Relaxed structures: Cd2HgS2Se

In Cd2HgS2Se, one S atom in 12 (next to 3 Cd and 1 Hg) was replaced by P, Cl or As. All runs used one cell of 36 atoms, in which the atoms and the lattice relaxed.

Cd2HgS2Se (P3m1), relaxed in PBE (VASP):
{"group": "P3m1", "cell": {"a": 4.277, "c": 20.934}, "sites": [["Cd", "1b", "1/3", "2/3", 0.1637], ["Cd", "1b", "1/3", "2/3", 0.4996], ["Cd", "1c", "2/3", "1/3", 0.3247], ["Cd", "1c", "2/3", "1/3", 0.6743], ["Hg", "1b", "1/3", "2/3", 0.8371], ["Hg", "1c", "2/3", "1/3", 0.0016], ["S", "1b", "1/3", "2/3", 0.2869], ["S", "1b", "1/3", "2/3", 0.9616], ["S", "1c", "2/3", "1/3", 0.1261], ["S", "1c", "2/3", "1/3", 0.7973], ["Se", "1b", "1/3", "2/3", 0.6279], ["Se", "1c", "2/3", "1/3", 0.4532]]}

P substituting for S (next to 3 Cd and 1 Hg) in Cd2HgS2Se (P3m1), 1 in 12, spin-polarized, relaxed in PBE (VASP):
{"group": "P31m", "cell": {"a": 7.389, "c": 21.033}, "sites": [["Cd", "1a", 0, 0, 0.3226], ["Cd", "1a", 0, 0, 0.6747], ["Cd", "2b", "1/3", "2/3", 0.3251], ["Cd", "2b", "1/3", "2/3", 0.6743], ["Cd", "3c", 0, 0.332, 0.4996], ["Cd", "3c", 0, 0.3321, 0.1632], ["Hg", "1a", 0, 0, 0.0137], ["Hg", "2b", "1/3", "2/3", 0.0001], ["Hg", "3c", 0, 0.3336, 0.8379], ["P", "1a", 0, 0, 0.1298], ["S", "1a", 0, 0, 0.7964], ["S", "2b", "1/3", "2/3", 0.1246], ["S", "2b", "1/3", "2/3", 0.7961], ["S", "3c", 0, 0.3311, 0.9602], ["S", "3c", 0, 0.3358, 0.2872], ["Se", "1a", 0, 0, 0.4518], ["Se", "2b", "1/3", "2/3", 0.4535], ["Se", "3c", 0, 0.333, 0.6271]]}

Cl substituting for S (next to 3 Cd and 1 Hg) in Cd2HgS2Se (P3m1), 1 in 12, relaxed in PBE (VASP):
{"group": "P31m", "cell": {"a": 7.464, "c": 21.066}, "sites": [["Cd", "1a", 0, 0, 0.3261], ["Cd", "1a", 0, 0, 0.6748], ["Cd", "2b", "1/3", "2/3", 0.3294], ["Cd", "2b", "1/3", "2/3", 0.6731], ["Cd", "3c", 0, 0.3314, 0.5011], ["Cd", "3c", 0, 0.3629, 0.1697], ["Cl", "1a", 0, 0, 0.1368], ["Hg", "1a", 0, 0, 0.9755], ["Hg", "2b", "1/3", "2/3", 0.9959], ["Hg", "3c", 0, 0.336, 0.833], ["S", "1a", 0, 0, 0.7971], ["S", "2b", "1/3", "2/3", 0.1253], ["S", "2b", "1/3", "2/3", 0.7956], ["S", "3c", 0, 0.3347, 0.2902], ["S", "3c", 0, 0.3367, 0.9604], ["Se", "1a", 0, 0, 0.4537], ["Se", "2b", "1/3", "2/3", 0.4561], ["Se", "3c", 0, 0.3323, 0.6281]]}

As substituting for S (next to 3 Cd and 1 Hg) in Cd2HgS2Se (P3m1), 1 in 12, relaxed in PBE (VASP):
{"group": "P31m", "cell": {"a": 7.409, "c": 21.064}, "sites": [["As", "1a", 0, 0, 0.1312], ["Cd", "1a", 0, 0, 0.3228], ["Cd", "1a", 0, 0, 0.6748], ["Cd", "2b", "1/3", "2/3", 0.3272], ["Cd", "2b", "1/3", "2/3", 0.6736], ["Cd", "3c", 0, 0.331, 0.5], ["Cd", "3c", 0, 0.3441, 0.1651], ["Hg", "1a", 0, 0, 0.0107], ["Hg", "2b", "1/3", "2/3", 0.9977], ["Hg", "3c", 0, 0.3342, 0.8366], ["S", "1a", 0, 0, 0.7964], ["S", "2b", "1/3", "2/3", 0.1235], ["S", "2b", "1/3", "2/3", 0.7955], ["S", "3c", 0, 0.3324, 0.9592], ["S", "3c", 0, 0.3371, 0.2884], ["Se", "1a", 0, 0, 0.4517], ["Se", "2b", "1/3", "2/3", 0.4548], ["Se", "3c", 0, 0.3324, 0.6273]]}
